Relaxed structures: Ta3NbN4

The amount of Zr in Ta3NbN4 was varied, by putting it in place of one Ta atom (site 1 of 3) in cells of 32 and 16 atoms. In each cell the atoms and the lattice relaxed.

Ta3NbN4 (Pm), relaxed in r2SCAN (VASP):
{"group": "Pm", "cell": {"a": 5.619, "b": 3.207, "c": 5.728, "beta": 90.94}, "sites": [["N", "1a", 0.0998, 0, 0.3399], ["N", "1a", 0.5903, 0, 0.6582], ["N", "1b", 0.1589, 0.5, 0.7688], ["N", "1b", 0.6652, 0.5, 0.2371], ["Nb", "1a", 0.9488, 0, 0.6781], ["Ta", "1a", 0.4565, 0, 0.318], ["Ta", "1b", 0.0223, 0.5, 0.1097], ["Ta", "1b", 0.5182, 0.5, 0.8903]]}

Zr substituting for Ta (site 1 of 3) in Ta3NbN4 (Pm), 8.33% Zr, relaxed in PBE (VASP):
32
Lattice="-5.624 0 5.7215 5.6871 0 5.7809 5.6555 6.4769 0.0297" pbc="T T T"
N 0.887 1.619 1.341
Nb 5.384 6.464 1.886
N 3.357 3.231 1.991
N 6.213 3.232 3.833
N 0.629 3.321 3.77
N 6.284 6.394 3.8
Ta 2.637 3.252 3.942
Ta 2.585 6.471 3.933
Ta 8.293 6.464 3.971
N -1.961 1.619 4.363
N 3.773 1.619 4.429
N 3.785 4.872 4.416
Zr 0.115 1.619 5.039
Ta 5.803 1.619 5.148
Ta 5.822 4.833 5.133
Ta 0.166 4.882 5.103
Ta -2.731 1.619 6.399
Ta 2.982 1.619 6.439
Ta 8.636 4.844 6.446
Ta 2.981 4.872 6.417
N 0.947 1.619 7.115
N 0.937 4.844 7.068
N 6.593 4.871 7.098
Nb -0.233 0.016 7.605
Nb -0.233 3.222 7.605
Nb 5.415 3.251 7.637
N -2.267 0.008 7.713
N 3.387 3.249 7.732
N 9.042 6.467 7.762
N 0.589 0.006 9.554
Ta 2.616 3.244 9.684
N 3.817 4.844 10.167

Zr substituting for Ta (site 1 of 3) in Ta3NbN4 (Pm), 16.7% Zr, relaxed in PBE (VASP):
16
Lattice="0 -6.5082 0 5.6726 -3.2541 0.0208 0.0225 3.2541 5.7654" pbc="T T T"
Ta 2.901 -4.881 0.696
Ta 2.977 -1.627 0.674
N 0.882 -4.881 1.327
N 0.919 -1.627 1.347
Nb 5.408 -6.486 1.884
Nb 5.408 -3.276 1.884
N 3.37 -6.51 1.991
N 3.37 -3.252 1.991
N 0.606 -3.195 3.783
N 0.606 -0.059 3.783
Ta 2.62 -3.257 3.949
Ta 2.62 0.003 3.949
N 3.779 -4.881 4.414
N 3.704 -1.627 4.426
Ta 0.154 -1.627 5.111
Zr 0.111 1.627 5.059

Zr substituting for Ta (site 1 of 3) in Ta3NbN4 (Pm), 16.7% Zr, relaxed in r2SCAN (VASP):
16
Lattice="0 -6.4968 0 5.6422 -3.2484 0.0256 0.0273 3.2484 5.7509" pbc="T T T"
Ta 2.887 -4.873 0.684
Ta 2.962 -1.624 0.662
N 0.879 -4.873 1.339
N 0.914 -1.624 1.359
Nb 5.376 -6.474 1.88
Nb 5.376 -3.271 1.88
N 3.346 -6.498 1.983
N 3.346 -3.248 1.983
N 0.608 -3.188 3.783
N 0.608 -0.061 3.783
Ta 2.612 -3.25 3.948
Ta 2.612 0.002 3.948
N 3.768 -4.873 4.387
N 3.692 -1.624 4.394
Ta 0.159 -1.624 5.111
Zr 0.118 1.624 5.059
